Relaxed structures: InAl5N5As

In InAl5N5As, one In atom in 4 was replaced by Si, Sn or Pb. All runs used one cell of 48 atoms, in which the atoms and the lattice relaxed.

InAl5N5As (P3m1), relaxed in PBEsol (our DFT code):
{"group": "P3m1", "cell": {"a": 3.271, "c": 16.568}, "sites": [["Al", "1a", 0, 0, 0.1457], ["Al", "1a", 0, 0, 0.5237], ["Al", "1a", 0, 0, 0.8563], ["Al", "1b", "1/3", "2/3", 0.001], ["Al", "1b", "1/3", "2/3", 0.2902], ["As", "1b", "1/3", "2/3", 0.44], ["In", "1b", "1/3", "2/3", 0.6915], ["N", "1a", 0, 0, 0.2615], ["N", "1a", 0, 0, 0.6345], ["N", "1a", 0, 0, 0.972], ["N", "1b", "1/3", "2/3", 0.1167], ["N", "1b", "1/3", "2/3", 0.8268]]}

Si substituting for In in InAl5N5As (P3m1), 1 in 4, relaxed in PBEsol (our DFT code):
{"group": "P3m1", "cell": {"a": 6.311, "c": 17.575}, "sites": [["Al", "1a", 0, 0, 0.0008], ["Al", "1a", 0, 0, 0.2685], ["Al", "1b", "1/3", "2/3", 0.138], ["Al", "1b", "1/3", "2/3", 0.4953], ["Al", "1b", "1/3", "2/3", 0.8598], ["Al", "3d", 0.0005, 0.5002, 0.9967], ["Al", "3d", 0.0014, 0.5007, 0.2811], ["Al", "3d", 0.3346, 0.1673, 0.8575], ["Al", "3d", 0.3365, 0.1683, 0.1377], ["Al", "3d", 0.3665, 0.1832, 0.5618], ["As", "1a", 0, 0, 0.483], ["As", "3d", 0.5238, 0.0476, 0.4195], ["In", "3d", 0.0407, 0.5204, 0.7049], ["N", "1a", 0, 0, 0.1094], ["N", "1a", 0, 0, 0.813], ["N", "1b", "1/3", "2/3", 0.2475], ["N", "1b", "1/3", "2/3", 0.5987], ["N", "1b", "1/3", "2/3", 0.9685], ["N", "3d", 0.2959, 0.148, 0.6713], ["N", "3d", 0.3278, 0.1639, 0.9668], ["N", "3d", 0.3337, 0.1668, 0.247], ["N", "3d", 0.5003, 0.0007, 0.1062], ["N", "3d", 0.5008, 0.0016, 0.8326], ["Si", "1a", 0, 0, 0.7085]]}

Si substituting for In in InAl5N5As (P3m1), 1 in 4, relaxed in r2SCAN (our DFT code):
{"group": "P3m1", "cell": {"a": 6.309, "c": 17.619}, "sites": [["Al", "1a", 0, 0, 0.0008], ["Al", "1a", 0, 0, 0.2628], ["Al", "1b", "1/3", "2/3", 0.1378], ["Al", "1b", "1/3", "2/3", 0.4935], ["Al", "1b", "1/3", "2/3", 0.8606], ["Al", "3d", 0.0008, 0.5004, 0.9966], ["Al", "3d", 0.0012, 0.5006, 0.2807], ["Al", "3d", 0.3351, 0.1675, 0.858], ["Al", "3d", 0.3381, 0.169, 0.1369], ["Al", "3d", 0.3671, 0.1836, 0.5636], ["As", "1a", 0, 0, 0.488], ["As", "3d", 0.523, 0.046, 0.4184], ["In", "3d", 0.0416, 0.5208, 0.7054], ["N", "1a", 0, 0, 0.1095], ["N", "1a", 0, 0, 0.8136], ["N", "1b", "1/3", "2/3", 0.247], ["N", "1b", "1/3", "2/3", 0.5963], ["N", "1b", "1/3", "2/3", 0.9686], ["N", "3d", 0.2956, 0.1478, 0.6726], ["N", "3d", 0.3277, 0.1639, 0.967], ["N", "3d", 0.3345, 0.1673, 0.2457], ["N", "3d", 0.5002, 0.0003, 0.1056], ["N", "3d", 0.5008, 0.0015, 0.8334], ["Si", "1a", 0, 0, 0.7092]]}

Si substituting for In in InAl5N5As (P3m1), 1 in 4, relaxed in HSE06 (our DFT code):
{"group": "P3m1", "cell": {"a": 6.3, "c": 17.585}, "sites": [["Al", "1a", 0, 0, 0.0008], ["Al", "1a", 0, 0, 0.263], ["Al", "1b", "1/3", "2/3", 0.1378], ["Al", "1b", "1/3", "2/3", 0.494], ["Al", "1b", "1/3", "2/3", 0.8603], ["Al", "3d", 0.0008, 0.5004, 0.9965], ["Al", "3d", 0.0011, 0.5005, 0.2806], ["Al", "3d", 0.3351, 0.1675, 0.858], ["Al", "3d", 0.3381, 0.169, 0.1369], ["Al", "3d", 0.3651, 0.1825, 0.5636], ["As", "1a", 0, 0, 0.4862], ["As", "3d", 0.5239, 0.0478, 0.4187], ["In", "3d", 0.0408, 0.5204, 0.7056], ["N", "1a", 0, 0, 0.1096], ["N", "1a", 0, 0, 0.8135], ["N", "1b", "1/3", "2/3", 0.247], ["N", "1b", "1/3", "2/3", 0.5969], ["N", "1b", "1/3", "2/3", 0.9685], ["N", "3d", 0.296, 0.148, 0.6729], ["N", "3d", 0.3277, 0.1638, 0.967], ["N", "3d", 0.3344, 0.1672, 0.2457], ["N", "3d", 0.5001, 0.0003, 0.1056], ["N", "3d", 0.5009, 0.0017, 0.8331], ["Si", "1a", 0, 0, 0.7094]]}

Sn substituting for In in InAl5N5As (P3m1), 1 in 4, relaxed in PBEsol (our DFT code):
{"group": "P3m1", "cell": {"a": 6.532, "c": 16.658}, "sites": [["Al", "1a", 0, 0, 0.287], ["Al", "1a", 0, 0, 0.9892], ["Al", "1b", "1/3", "2/3", 0.1462], ["Al", "1b", "1/3", "2/3", 0.527], ["Al", "1b", "1/3", "2/3", 0.8579], ["Al", "3d", 0.3284, 0.1642, 0.1425], ["Al", "3d", 0.3341, 0.167, 0.8623], ["Al", "3d", 0.34, 0.17, 0.5187], ["Al", "3d", 0.5004, 0.0008, 0.2841], ["Al", "3d", 0.5009, 0.0018, 0.0051], ["As", "1a", 0, 0, 0.437], ["As", "3d", 0.0095, 0.5047, 0.4361], ["In", "3d", 0.5029, 0.0058, 0.6923], ["N", "1a", 0, 0, 0.1129], ["N", "1a", 0, 0, 0.8645], ["N", "1b", "1/3", "2/3", 0.2611], ["N", "1b", "1/3", "2/3", 0.6381], ["N", "1b", "1/3", "2/3", 0.9733], ["N", "3d", 0.0026, 0.5013, 0.1199], ["N", "3d", 0.3319, 0.166, 0.2594], ["N", "3d", 0.3342, 0.1671, 0.6283], ["N", "3d", 0.3476, 0.1738, 0.9777], ["N", "3d", 0.5003, 0.0006, 0.8263], ["Sn", "1a", 0, 0, 0.6873]]}

Sn substituting for In in InAl5N5As (P3m1), 1 in 4, relaxed in r2SCAN (our DFT code):
{"group": "P3m1", "cell": {"a": 6.54, "c": 16.632}, "sites": [["Al", "1a", 0, 0, 0.2884], ["Al", "1a", 0, 0, 0.9892], ["Al", "1b", "1/3", "2/3", 0.1472], ["Al", "1b", "1/3", "2/3", 0.525], ["Al", "1b", "1/3", "2/3", 0.8577], ["Al", "3d", 0.3286, 0.1643, 0.1437], ["Al", "3d", 0.3334, 0.1667, 0.8624], ["Al", "3d", 0.3383, 0.1691, 0.5176], ["Al", "3d", 0.5003, 0.0005, 0.2862], ["Al", "3d", 0.5012, 0.0024, 0.0056], ["As", "1a", 0, 0, 0.4377], ["As", "3d", 0.0078, 0.5039, 0.4374], ["In", "3d", 0.5025, 0.0051, 0.691], ["N", "1a", 0, 0, 0.1134], ["N", "1a", 0, 0, 0.8645], ["N", "1b", "1/3", "2/3", 0.2617], ["N", "1b", "1/3", "2/3", 0.6361], ["N", "1b", "1/3", "2/3", 0.9727], ["N", "3d", 0.0026, 0.5013, 0.1199], ["N", "3d", 0.3322, 0.1661, 0.2603], ["N", "3d", 0.3342, 0.1671, 0.6272], ["N", "3d", 0.3485, 0.1742, 0.9772], ["N", "3d", 0.5003, 0.0007, 0.8252], ["Sn", "1a", 0, 0, 0.6853]]}

Sn substituting for In in InAl5N5As (P3m1), 1 in 4, relaxed in HSE06 (our DFT code):
{"group": "P3m1", "cell": {"a": 6.536, "c": 16.588}, "sites": [["Al", "1a", 0, 0, 0.2881], ["Al", "1a", 0, 0, 0.9891], ["Al", "1b", "1/3", "2/3", 0.1469], ["Al", "1b", "1/3", "2/3", 0.5253], ["Al", "1b", "1/3", "2/3", 0.8574], ["Al", "3d", 0.3285, 0.1642, 0.1434], ["Al", "3d", 0.3334, 0.1667, 0.8621], ["Al", "3d", 0.3386, 0.1693, 0.5184], ["Al", "3d", 0.5003, 0.0006, 0.2858], ["Al", "3d", 0.5012, 0.0023, 0.0053], ["As", "1a", 0, 0, 0.4382], ["As", "3d", 0.007, 0.5035, 0.4376], ["In", "3d", 0.5021, 0.0042, 0.691], ["N", "1a", 0, 0, 0.113], ["N", "1a", 0, 0, 0.8647], ["N", "1b", "1/3", "2/3", 0.2616], ["N", "1b", "1/3", "2/3", 0.6368], ["N", "1b", "1/3", "2/3", 0.9724], ["N", "3d", 0.0027, 0.5013, 0.1197], ["N", "3d", 0.332, 0.166, 0.2601], ["N", "3d", 0.3344, 0.1672, 0.6286], ["N", "3d", 0.3486, 0.1743, 0.9771], ["N", "3d", 0.5004, 0.0009, 0.8244], ["Sn", "1a", 0, 0, 0.6858]]}

Pb substituting for In in InAl5N5As (P3m1), 1 in 4, relaxed in PBEsol (our DFT code):
{"group": "P3m1", "cell": {"a": 6.547, "c": 16.656}, "sites": [["Al", "1a", 0, 0, 0.2876], ["Al", "1a", 0, 0, 0.9897], ["Al", "1b", "1/3", "2/3", 0.1463], ["Al", "1b", "1/3", "2/3", 0.5253], ["Al", "1b", "1/3", "2/3", 0.8574], ["Al", "3d", 0.3283, 0.1641, 0.1427], ["Al", "3d", 0.3357, 0.1679, 0.8627], ["Al", "3d", 0.3411, 0.1706, 0.5191], ["Al", "3d", 0.5004, 0.0008, 0.2843], ["Al", "3d", 0.5007, 0.0014, 0.0052], ["As", "1a", 0, 0, 0.4381], ["As", "3d", 0.0078, 0.5039, 0.4356], ["In", "3d", 0.502, 0.004, 0.6911], ["N", "1a", 0, 0, 0.1126], ["N", "1a", 0, 0, 0.8634], ["N", "1b", "1/3", "2/3", 0.261], ["N", "1b", "1/3", "2/3", 0.6364], ["N", "1b", "1/3", "2/3", 0.973], ["N", "3d", 0.0026, 0.5013, 0.1198], ["N", "3d", 0.3316, 0.1658, 0.2594], ["N", "3d", 0.3444, 0.1722, 0.628], ["N", "3d", 0.3473, 0.1737, 0.9777], ["N", "3d", 0.5005, 0.0011, 0.826], ["Pb", "1a", 0, 0, 0.694]]}

Pb substituting for In in InAl5N5As (P3m1), 1 in 4, relaxed in r2SCAN (our DFT code):
{"group": "P3m1", "cell": {"a": 6.556, "c": 16.624}, "sites": [["Al", "1a", 0, 0, 0.2892], ["Al", "1a", 0, 0, 0.9897], ["Al", "1b", "1/3", "2/3", 0.1473], ["Al", "1b", "1/3", "2/3", 0.5235], ["Al", "1b", "1/3", "2/3", 0.8572], ["Al", "3d", 0.3284, 0.1642, 0.144], ["Al", "3d", 0.3352, 0.1676, 0.8627], ["Al", "3d", 0.3396, 0.1698, 0.5179], ["Al", "3d", 0.5002, 0.0005, 0.2865], ["Al", "3d", 0.501, 0.002, 0.0056], ["As", "1a", 0, 0, 0.4389], ["As", "3d", 0.0065, 0.5032, 0.4371], ["In", "3d", 0.5019, 0.0038, 0.6897], ["N", "1a", 0, 0, 0.113], ["N", "1a", 0, 0, 0.8628], ["N", "1b", "1/3", "2/3", 0.2617], ["N", "1b", "1/3", "2/3", 0.6348], ["N", "1b", "1/3", "2/3", 0.9724], ["N", "3d", 0.0026, 0.5013, 0.1197], ["N", "3d", 0.3318, 0.1659, 0.2603], ["N", "3d", 0.3441, 0.172, 0.627], ["N", "3d", 0.348, 0.174, 0.9771], ["N", "3d", 0.5005, 0.001, 0.8248], ["Pb", "1a", 0, 0, 0.6924]]}

Pb substituting for In in InAl5N5As (P3m1), 1 in 4, relaxed in MS-B86bl (VASP):
{"group": "P3m1", "cell": {"a": 6.58, "c": 16.765}, "sites": [["Al", "1a", 0, 0, 0.2879], ["Al", "1a", 0, 0, 0.9898], ["Al", "1b", "1/3", "2/3", 0.1466], ["Al", "1b", "1/3", "2/3", 0.5245], ["Al", "1b", "1/3", "2/3", 0.8579], ["Al", "3d", 0.3283, 0.1642, 0.1433], ["Al", "3d", 0.3353, 0.1676, 0.8631], ["Al", "3d", 0.3408, 0.1704, 0.5185], ["Al", "3d", 0.5003, 0.0006, 0.2849], ["Al", "3d", 0.5009, 0.0018, 0.0055], ["As", "1a", 0, 0, 0.4382], ["As", "3d", 0.0077, 0.5039, 0.4359], ["In", "3d", 0.5018, 0.0037, 0.6907], ["N", "1a", 0, 0, 0.113], ["N", "1a", 0, 0, 0.8631], ["N", "1b", "1/3", "2/3", 0.2609], ["N", "1b", "1/3", "2/3", 0.6351], ["N", "1b", "1/3", "2/3", 0.9732], ["N", "3d", 0.0025, 0.5012, 0.1197], ["N", "3d", 0.3318, 0.1659, 0.2596], ["N", "3d", 0.3442, 0.1721, 0.627], ["N", "3d", 0.3474, 0.1737, 0.9776], ["N", "3d", 0.5004, 0.0009, 0.8264], ["Pb", "1a", 0, 0, 0.693]]}

Pb substituting for In in InAl5N5As (P3m1), 1 in 4, relaxed in HSE06 (our DFT code):
{"group": "P3m1", "cell": {"a": 6.552, "c": 16.583}, "sites": [["Al", "1a", 0, 0, 0.2889], ["Al", "1a", 0, 0, 0.9895], ["Al", "1b", "1/3", "2/3", 0.1471], ["Al", "1b", "1/3", "2/3", 0.5241], ["Al", "1b", "1/3", "2/3", 0.8569], ["Al", "3d", 0.3283, 0.1642, 0.1436], ["Al", "3d", 0.3353, 0.1676, 0.8625], ["Al", "3d", 0.3398, 0.1699, 0.5186], ["Al", "3d", 0.5003, 0.0006, 0.2861], ["Al", "3d", 0.501, 0.002, 0.0054], ["As", "1a", 0, 0, 0.4393], ["As", "3d", 0.0061, 0.5031, 0.4373], ["In", "3d", 0.5017, 0.0035, 0.6897], ["N", "1a", 0, 0, 0.1127], ["N", "1a", 0, 0, 0.8632], ["N", "1b", "1/3", "2/3", 0.2616], ["N", "1b", "1/3", "2/3", 0.6358], ["N", "1b", "1/3", "2/3", 0.9722], ["N", "3d", 0.0026, 0.5013, 0.1196], ["N", "3d", 0.3317, 0.1659, 0.2601], ["N", "3d", 0.3435, 0.1717, 0.6282], ["N", "3d", 0.3483, 0.1741, 0.977], ["N", "3d", 0.5006, 0.0011, 0.8241], ["Pb", "1a", 0, 0, 0.6924]]}
